Relaxed structures from a DFT study of interstitial Li in Ga2O3 (C2/m)

They can include metastable forms, forms that only their symmetry keeps from distorting, and reference structures, such as a clean host or a free molecule. Many lattices were held, and may come from another functional.

A supercell with the defect (36 Ga, 1 Li and 54 O atoms, charge +1), relaxed in r2SCAN:
91
Lattice="0 9.1397 0 7.5287 4.5699 -5.651 -10.8849 0 -5.6579" pbc="T T T"
O -3.697 6.091 -9.952
O -3.689 9.175 -9.938
O -3.689 12.147 -9.938
Ga -2.755 4.538 -9.699
Ga -2.755 7.644 -9.699
Ga -2.648 10.661 -9.647
O -5.94 4.561 -9.113
O -5.94 7.624 -9.113
O 0.222 9.129 -9.094
O -5.953 10.662 -9.083
O 0.222 12.195 -9.094
O 0.371 6.091 -9.029
Li -1.208 6.091 -8.289
O -2.252 4.624 -7.896
O -2.251 7.559 -7.896
O -2.181 10.661 -7.873
Ga -5.499 4.549 -7.336
Ga -5.499 7.636 -7.336
Ga 0.695 9.149 -7.321
Ga -5.45 10.662 -7.316
Ga 0.695 12.176 -7.321
Ga 0.913 6.093 -7.209
O -4.454 3.053 -7.042
O 1.754 4.511 -7.003
O -4.543 6.093 -7.025
O 1.754 7.675 -7.004
O -4.455 9.132 -7.042
O 1.695 10.663 -7.038
Ga -8.689 1.521 -6.692
Ga -2.545 3.046 -6.721
Ga -8.689 4.568 -6.702
Ga 3.653 4.55 -6.698
Ga -8.69 7.614 -6.702
Ga 3.653 7.633 -6.698
Ga -2.545 9.136 -6.721
Ga 3.602 10.661 -6.691
Ga -2.719 6.091 -6.551
O -0.636 6.092 -6.108
O -6.785 1.522 -5.989
O -0.662 3.066 -6.034
O -6.805 4.554 -6.001
O 5.502 4.565 -6.009
O -6.806 7.63 -6.001
O 5.502 7.619 -6.009
O -0.662 9.117 -6.035
O 5.488 10.662 -6.009
O -8.855 3.02 -5.259
O -2.719 4.578 -5.298
O -8.845 6.092 -5.297
O 3.426 6.092 -5.303
O -2.719 7.605 -5.298
O -8.855 9.163 -5.259
O 3.431 9.15 -5.291
O -2.701 10.661 -5.317
O 3.431 12.173 -5.291
Ga -6.926 3.055 -4.619
Ga -0.797 4.568 -4.628
Ga -6.957 6.092 -4.601
Ga 5.288 6.092 -4.608
Ga -0.796 7.616 -4.628
Ga -6.926 9.129 -4.619
Ga 5.293 9.157 -4.602
Ga -0.821 10.662 -4.611
Ga 5.292 12.167 -4.602
O -5.022 3.047 -4.284
O 1.106 4.572 -4.285
O -5.039 6.091 -4.277
O 1.107 7.61 -4.285
O -5.021 9.135 -4.284
O 1.09 10.661 -4.287
Ga -4.027 1.522 -3.994
Ga 2.093 3.042 -3.98
Ga -4.048 4.568 -3.961
Ga 2.108 6.091 -3.969
Ga -4.048 7.615 -3.961
Ga 2.094 9.141 -3.98
O -1.177 3.052 -3.465
O -1.152 6.092 -3.481
O -1.177 9.133 -3.466
O -3.581 1.522 -2.21
O 2.553 3.044 -2.194
O -3.531 4.582 -2.207
O 2.578 6.091 -2.196
O -3.531 7.6 -2.207
O 2.554 9.138 -2.194
Ga -0.703 3.047 -1.687
Ga -0.716 6.092 -1.683
Ga -0.703 9.137 -1.687
O 0.288 1.522 -1.385
O 0.29 4.572 -1.379
O 0.29 7.613 -1.379

A supercell with the defect (64 Ga, 1 Li and 96 O atoms, charge +1), relaxed in r2SCAN:
161
Lattice="0 -12.1863 0 10.8849 0 5.6579 -2.7817 -6.0931 11.3065" pbc="T T T"
O -0.333 -10.663 1.353
O -0.327 -7.571 1.369
O -0.297 -4.57 1.383
O -0.327 -1.568 1.369
Ga 0.605 -12.222 1.61
Ga 0.604 -9.103 1.609
Ga 0.711 -6.078 1.669
Ga 0.711 -3.062 1.669
O 3.58 -7.629 2.212
O 3.565 -4.57 2.207
O 3.58 -1.511 2.212
O 3.732 -10.663 2.281
Li 2.147 -10.663 3.015
O 1.105 -12.129 3.413
O 1.105 -9.197 3.412
O 1.177 -6.101 3.446
O 1.177 -3.039 3.446
Ga 4.049 -7.603 3.986
Ga 4.037 -4.57 3.985
Ga 4.048 -1.537 3.986
Ga 4.269 -10.663 4.101
O 5.106 -12.247 4.311
O 5.107 -9.079 4.311
O 5.04 -6.086 4.274
O 5.04 -3.054 4.274
Ga 0.808 -13.707 4.593
Ga 7.009 -12.211 4.604
Ga 7.009 -9.115 4.604
Ga 0.808 -7.62 4.592
Ga 6.954 -6.082 4.606
Ga 0.817 -4.57 4.612
Ga 6.954 -3.057 4.606
Ga 0.637 -10.663 4.759
O 2.715 -10.663 5.199
O 2.692 -13.681 5.275
O 8.859 -12.193 5.298
O 8.859 -9.132 5.298
O 2.691 -7.645 5.275
O 8.843 -6.081 5.304
O 2.7 -4.57 5.299
O 8.843 -3.058 5.304
O 0.627 -12.178 6.013
O 6.786 -10.663 6.009
O 0.627 -9.148 6.013
O 6.789 -7.6 6.013
O 0.648 -6.103 6.009
O 6.778 -4.57 6.01
O 0.648 -3.036 6.009
O 6.789 -1.54 6.013
Ga 2.555 -12.189 6.679
Ga 8.647 -10.663 6.7
Ga 2.555 -9.137 6.679
Ga 8.65 -7.59 6.707
Ga 2.529 -6.092 6.706
Ga 8.671 -4.57 6.708
Ga 2.529 -3.049 6.707
Ga 8.65 -1.549 6.706
O -1.686 -13.718 7.035
O 4.459 -12.178 7.018
O -1.681 -10.662 7.026
O 4.458 -9.148 7.018
O -1.686 -7.606 7.035
O 4.439 -6.098 7.022
O -1.68 -4.569 7.038
O 4.439 -3.042 7.022
Ga -0.682 -15.235 7.332
Ga 5.445 -13.71 7.318
Ga -0.711 -12.194 7.347
Ga 5.465 -10.663 7.34
Ga -0.711 -9.13 7.347
Ga 5.445 -7.616 7.319
Ga -0.682 -6.089 7.332
Ga 5.437 -4.57 7.315
O 2.177 -13.7 7.848
O 2.19 -10.663 7.822
O 2.177 -7.626 7.848
O 8.31 -12.197 7.851
O 8.31 -9.129 7.852
O 8.307 -6.081 7.876
O 2.165 -4.57 7.867
O 8.307 -3.058 7.875
O -0.216 -15.235 9.117
O 5.912 -13.704 9.097
O -0.206 -12.187 9.108
O 5.929 -10.662 9.113
O -0.206 -9.138 9.108
O 5.912 -7.621 9.097
O -0.217 -6.09 9.117
O 5.903 -4.57 9.093
Ga 2.649 -13.708 9.628
Ga 8.739 -12.207 9.633
Ga 2.638 -10.663 9.616
Ga 8.739 -9.12 9.634
Ga 2.649 -7.618 9.628
Ga 8.796 -6.089 9.646
Ga 2.651 -4.57 9.643
Ga 8.796 -3.05 9.646
O 3.642 -15.23 9.925
O 9.787 -13.701 9.922
O 3.639 -12.181 9.915
O 9.702 -10.663 9.932
O 3.639 -9.144 9.915
O 9.786 -7.625 9.922
O 3.642 -6.096 9.925
O 9.798 -4.57 9.937
Ga -0.578 -16.755 10.278
Ga 5.56 -15.233 10.254
Ga -0.571 -13.709 10.267
Ga 5.547 -12.187 10.27
Ga -0.573 -10.662 10.266
Ga 5.547 -9.138 10.27
Ga -0.571 -7.616 10.267
Ga 5.56 -6.093 10.254
O 1.316 -10.663 10.946
O 1.321 -16.756 10.978
O 7.456 -15.232 10.95
O 1.316 -13.718 10.952
O 7.438 -12.194 10.964
O 7.438 -9.132 10.964
O 1.316 -7.607 10.952
O 7.456 -6.093 10.95
O -0.742 -15.256 11.709
O 5.394 -13.709 11.66
O -0.737 -12.193 11.668
O 5.388 -10.663 11.669
O -0.737 -9.132 11.668
O 5.394 -7.617 11.66
O -0.742 -6.069 11.709
O 5.401 -4.57 11.654
Ga 1.19 -15.22 12.345
Ga 1.19 -6.106 12.345
Ga 7.294 -4.57 12.345
Ga 7.282 -13.712 12.357
Ga 1.153 -12.186 12.356
Ga 7.279 -10.663 12.364
Ga 1.153 -9.14 12.356
Ga 7.282 -7.614 12.357
O 3.087 -15.228 12.688
O 3.058 -12.189 12.685
O 3.058 -9.137 12.685
O 3.087 -6.098 12.688
Ga 4.079 -16.756 12.972
Ga 4.072 -13.701 12.979
Ga 4.049 -10.663 12.976
Ga 4.072 -7.625 12.979
O 6.926 -15.237 13.513
O 6.943 -12.188 13.523
O 6.943 -9.138 13.523
O 6.926 -6.089 13.513
O 4.529 -10.663 14.749
O 4.514 -16.756 14.76
O 4.559 -13.689 14.751
O 4.56 -7.637 14.75
Ga 7.409 -15.232 15.284
Ga 7.401 -12.186 15.305
Ga 7.401 -9.139 15.305
Ga 7.409 -6.093 15.283
O 8.401 -16.756 15.591
O 8.404 -13.711 15.598
O 8.405 -10.663 15.589
O 8.404 -7.614 15.598

A supercell with the defect (36 Ga, 1 Li and 54 O atoms, charge +1), relaxed in HSE06:
91
Lattice="0 9.1259 0 7.529 4.563 -5.6313 -10.8985 0 -5.6559" pbc="T T T"
O -3.709 6.084 -9.94
O -3.699 9.159 -9.925
O -3.699 12.135 -9.925
Ga -2.772 4.536 -9.683
Ga -2.772 7.632 -9.683
Ga -2.671 10.647 -9.635
O -5.933 4.555 -9.093
O -5.933 7.614 -9.093
O 0.234 9.116 -9.07
O -5.943 10.647 -9.063
O 0.234 12.178 -9.07
O 0.364 6.083 -9.006
Li -1.216 6.084 -8.271
O -2.271 4.623 -7.885
O -2.271 7.546 -7.885
O -2.211 10.647 -7.864
Ga -5.501 4.544 -7.32
Ga -5.501 7.626 -7.32
Ga 0.697 9.134 -7.299
Ga -5.451 10.648 -7.3
Ga 0.697 12.161 -7.299
Ga 0.907 6.084 -7.192
O -4.464 3.051 -7.027
O 1.745 4.509 -6.982
O -4.553 6.085 -7.011
O 1.745 7.66 -6.982
O -4.465 9.119 -7.026
O 1.684 10.647 -7.016
Ga -8.705 1.521 -6.69
Ga -2.552 3.045 -6.713
Ga 3.647 4.545 -6.684
Ga -8.705 4.563 -6.7
Ga -8.705 7.605 -6.7
Ga 3.647 7.623 -6.684
Ga -2.552 9.124 -6.713
Ga 3.596 10.647 -6.676
Ga -2.732 6.084 -6.535
O -0.64 6.085 -6.1
O -6.797 1.522 -5.991
O -0.671 3.065 -6.031
O -6.82 4.548 -6.005
O 5.494 4.559 -6.002
O -6.82 7.621 -6.005
O 5.494 7.609 -6.002
O -0.671 9.104 -6.031
O 5.483 10.647 -6
O -2.727 4.576 -5.282
O -8.856 6.084 -5.285
O 3.427 6.084 -5.277
O -2.727 7.591 -5.282
O 3.431 9.139 -5.266
O -2.706 10.647 -5.299
O 3.431 12.155 -5.266
O -8.867 3.016 -5.249
O -8.867 9.152 -5.249
Ga -6.937 3.053 -4.615
Ga -0.799 4.564 -4.615
Ga -6.969 6.084 -4.594
Ga 5.287 6.085 -4.59
Ga -0.799 7.605 -4.615
Ga -6.936 9.115 -4.615
Ga 5.292 9.145 -4.584
Ga -0.827 10.647 -4.596
Ga 5.292 12.15 -4.583
O -5.03 3.043 -4.283
O 1.105 4.567 -4.278
O -5.047 6.084 -4.279
O 1.105 7.601 -4.278
O -5.03 9.124 -4.284
O 1.086 10.647 -4.28
Ga -4.042 1.521 -3.994
Ga 2.082 3.038 -3.974
Ga -4.067 4.562 -3.961
Ga 2.097 6.084 -3.963
Ga -4.066 7.605 -3.961
Ga 2.082 9.13 -3.974
O -1.162 3.049 -3.455
O -1.138 6.084 -3.47
O -1.162 9.12 -3.455
O -3.606 1.521 -2.214
O 2.533 3.041 -2.191
O -3.561 4.577 -2.211
O 2.556 6.084 -2.193
O -3.561 7.591 -2.211
O 2.533 9.128 -2.191
Ga -0.699 3.044 -1.679
Ga -0.711 6.085 -1.676
Ga -0.699 9.125 -1.679
O 0.283 1.522 -1.379
O 0.286 4.566 -1.372
O 0.286 7.603 -1.372

A supercell with the defect (36 Ga, 1 Li and 54 O atoms, charge +1), relaxed in PBEsol:
91
Lattice="0 9.148 0 7.5225 4.574 -5.6366 -10.8866 0 -5.6577" pbc="T T T"
O -3.707 6.099 -9.941
O -3.698 9.186 -9.926
O -3.698 12.159 -9.926
Ga -2.77 4.544 -9.687
Ga -2.77 7.654 -9.687
Ga -2.66 10.673 -9.635
O -5.955 4.567 -9.103
O -5.955 7.634 -9.103
O 0.208 9.138 -9.08
O -5.969 10.674 -9.072
O 0.208 12.208 -9.08
O 0.376 6.098 -9.016
Li -1.214 6.099 -8.29
O -2.257 4.63 -7.887
O -2.257 7.568 -7.887
O -2.179 10.672 -7.864
Ga -5.502 4.554 -7.33
Ga -5.502 7.646 -7.33
Ga 0.691 9.158 -7.31
Ga -5.451 10.674 -7.31
Ga 0.692 12.189 -7.31
Ga 0.914 6.099 -7.193
O -4.46 3.058 -7.038
O 1.749 4.514 -6.99
O -4.552 6.1 -7.022
O 1.748 7.684 -6.99
O -4.46 9.142 -7.037
O 1.687 10.673 -7.029
Ga -8.693 1.524 -6.691
Ga -2.549 3.051 -6.717
Ga -8.694 4.573 -6.702
Ga 3.648 4.555 -6.69
Ga -8.694 7.623 -6.702
Ga 3.648 7.642 -6.69
Ga -2.549 9.146 -6.717
Ga 3.595 10.672 -6.681
Ga -2.731 6.099 -6.542
O -0.638 6.099 -6.095
O -6.788 1.525 -5.985
O -0.666 3.071 -6.026
O -6.809 4.56 -5.997
O 5.496 4.57 -5.996
O -6.809 7.638 -5.997
O 5.495 7.627 -5.996
O -0.666 9.127 -6.026
O 5.481 10.673 -5.995
O -8.859 3.023 -5.257
O -2.724 4.584 -5.293
O -8.849 6.099 -5.297
O 3.419 6.099 -5.293
O -2.724 7.614 -5.293
O -8.859 9.175 -5.257
O 3.424 9.161 -5.281
O -2.706 10.673 -5.313
O 3.424 12.185 -5.281
Ga -6.926 3.06 -4.614
Ga -0.799 4.576 -4.619
Ga -6.96 6.099 -4.595
Ga 5.279 6.1 -4.594
Ga -0.799 7.623 -4.619
Ga -6.926 9.137 -4.615
Ga 5.284 9.168 -4.587
Ga -0.826 10.674 -4.6
Ga 5.284 12.179 -4.587
O -5.021 3.053 -4.284
O 1.103 4.578 -4.274
O -5.041 6.098 -4.275
O 1.104 7.618 -4.274
O -5.021 9.143 -4.284
O 1.085 10.672 -4.28
Ga -4.034 1.524 -3.992
Ga 2.085 3.045 -3.971
Ga -4.054 4.574 -3.956
Ga 2.101 6.098 -3.96
Ga -4.054 7.622 -3.956
Ga 2.085 9.151 -3.971
O -1.187 3.058 -3.461
O -1.163 6.1 -3.476
O -1.188 9.142 -3.461
O -3.577 1.524 -2.211
O 2.557 3.048 -2.189
O -3.524 4.588 -2.207
O 2.583 6.098 -2.19
O -3.524 7.607 -2.207
O 2.557 9.148 -2.189
Ga -0.702 3.052 -1.686
Ga -0.716 6.099 -1.681
Ga -0.702 9.147 -1.686
O 0.286 1.526 -1.386
O 0.287 4.578 -1.377
O 0.287 7.622 -1.377
